Zr2TaSe5Te (Cm)

The starting structure is that of ZrSe2 (P-3m1), with 1/6 of the Se replaced by Te and 1/3 of the Zr replaced by Ta in one ordered arrangement.

Our DFT code relaxed the cell in r2SCAN+D3(BJ), with our DFT code's soft PAW datasets, plane waves to 500 eV, Gaussian smearing of 0.1 eV. That geometry also served for the hybrid HSE06+D3(BJ) (our DFT code). A copy was also relaxed with rVV10 (our DFT code).

Computing times, on virtual CPUs of a shared AMD EPYC server
Method | k-points | One run
r2SCAN+D3(BJ) (our DFT code) | 8×5×8 | 2 min on 2 CPUs
r2SCAN+D3(BJ) (VASP) | 8×5×8 | not given
rVV10 (our DFT code) | 8×5×8 | 2.5 min on 2 CPUs
r2SCAN+D3(BJ)-ATM (our DFT code) | 8×5×8 | 2.3 min on 1 CPU
HSE06+D3(BJ) (our DFT code) | 8×5×8 | 4.1 min on 12 CPUs
One run is the wall time to compute the 9-atom cell from scratch, at fixed geometry with those k-points, plus any analysis of its bands, orbitals and charges, which differs between methods.

HSE06+D3(BJ) tends to make a metal's bands too wide and its moments too large, so a GGA is often nearer to measurement. The density of states is a broadened average over interpolated bands, and can be 20% or more from the value at the Fermi level itself. The k-mesh alone can make changes of about 3% in the density of states, so its trend here is hardly resolved.

Method | Formation energy (eV/atom) | Volume per atom (Å³) | Density of states at E_F (states/eV per atom)
r2SCAN+D3(BJ) | −1.237 | 25.24 | 0.35
HSE06+D3(BJ) | n/a | n/a | 0.28
rVV10 | −1.012 | 25.86 | 0.42

It has no band gap in r2SCAN+D3(BJ), and the states at the Fermi level are mainly Ta d and Zr d. It has none in HSE06+D3(BJ) either.

The crystal is monoclinic (Cm). Its primitive cell in POSCAR format:
Zr2TaSe5Te
1.0
0 3.6988 0
-0.0052 0 6.372
9.6398 -1.8494 -0.008
Se Zr Te Ta
5 2 1 1
Direct
0.5505 0.2402 0.101
0.4489 0.7478 0.8977
0.1058 0.7437 0.2115
0.8945 0.2489 0.789
0.7784 0.7499 0.5567
0.6638 0.9897 0.3275
0.3366 0.996 0.6732
0.2223 0.2881 0.4446
0.9993 0.9959 0.9986